Relaxed structures: HfZrTiS6

In a sheet of HfZrTiS6, every Hf atom was replaced by V, Sn, W or Pt. Each began in the structure of HfZrTiS6, and the atoms and the in-plane lattice relaxed within its symmetry.

A sheet of HfZrTiS6, relaxed in PBE (VASP):
9
Lattice="6.2132 0 0 -3.1066 5.3808 0 0 0 15.8914" pbc="T T F"
S -0.985 1.737 6.51
S 2.095 3.659 6.51
S -1.11 5.365 6.51
Ti 0 0 7.946
Zr 3.107 1.794 7.946
Hf 0 3.587 7.946
S 0.985 1.737 9.381
S -2.095 3.659 9.381
S 1.11 5.365 9.381

A sheet of VZrTiS6, spin-polarized, relaxed in PBE (VASP):
9
Lattice="5.9775 0 0 -2.9887 5.1766 0 0 0 15.8448" pbc="T T F"
S -0.894 1.751 6.481
S 1.919 3.527 6.481
S -1.025 5.075 6.481
Ti 0 0 7.922
Zr 2.989 1.726 7.922
V 0 3.451 7.922
S 0.894 1.751 9.364
S -1.919 3.527 9.364
S 1.025 5.075 9.364

A sheet of SnZrTiS6, relaxed in PBE (VASP):
9
Lattice="6.262 0 0 -3.131 5.423 0 0 0 15.887" pbc="T T F"
S 1.987 0.005 6.495
S 5.264 1.719 6.495
S 2.141 3.699 6.495
Ti 0 0 7.944
Zr 3.131 1.808 7.944
Sn 0 3.615 7.944
S 4.275 0.005 9.392
S 0.998 1.719 9.392
S 4.121 3.699 9.392

A sheet of WZrTiS6, relaxed in PBE (VASP):
9
Lattice="5.9301 0 0 -2.965 5.1356 0 0 0 15.8755" pbc="T T F"
S -0.901 1.722 6.445
S 1.924 3.494 6.445
S -1.023 5.055 6.445
Ti 0 0 7.938
Zr 2.965 1.712 7.938
W 0 3.424 7.938
S 0.901 1.722 9.431
S -1.924 3.494 9.431
S 1.023 5.055 9.431

A sheet of PtZrTiS6, relaxed in PBE (VASP):
9
Lattice="6.0444 0 0 -3.0222 5.2346 0 0 0 15.8621" pbc="T T F"
S -0.898 1.752 6.492
S 1.954 3.581 6.492
S -1.056 5.136 6.492
Ti 0 0 7.931
Zr 3.022 1.745 7.931
Pt 0 3.49 7.931
S 0.898 1.752 9.371
S -1.954 3.581 9.371
S 1.056 5.136 9.371

A sheet of PtZrTiS6, held on the lattice of HfZrTiS6, relaxed in PBE (VASP):
9
Lattice="6.2132 0 0 -3.1066 5.3808 0 0 0 15.8914" pbc="T T F"
S -0.92 1.811 6.559
S 1.998 3.679 6.559
S -1.078 5.272 6.559
Ti 0 0 7.946
Zr 3.107 1.794 7.946
Pt 0 3.587 7.946
S 0.92 1.811 9.333
S -1.998 3.679 9.333
S 1.078 5.272 9.333
